Relaxed structures: LiScS2

In LiScS2, every Sc atom was replaced by Ti, Ga, Y or Bi. Each began in the structure of LiScS2, and the atoms and the lattice relaxed within its symmetry.

LiTiS2 (R-3m), relaxed in PBEsol (VASP):
{"group": "R-3m", "cell": {"a": 3.406, "c": 18.286}, "sites": [["Li", "3a", 0, 0, 0], ["S", "6c", 0, 0, 0.2463], ["Ti", "3b", 0, 0, 0.5]]}

LiBiS2 (R-3m), relaxed in PBEsol (VASP):
{"group": "R-3m", "cell": {"a": 3.925, "c": 18.678}, "sites": [["Bi", "3b", 0, 0, 0.5], ["Li", "3a", 0, 0, 0], ["S", "6c", 0, 0, 0.2554]]}

LiYS2 (R-3m), held on the lattice of LiScS2, relaxed in PBEsol (VASP):
{"group": "R-3m", "cell": {"a": 3.649, "c": 17.988}, "sites": [["Li", "3a", 0, 0, 0], ["S", "6c", 0, 0, 0.2552], ["Y", "3b", 0, 0, 0.5]]}
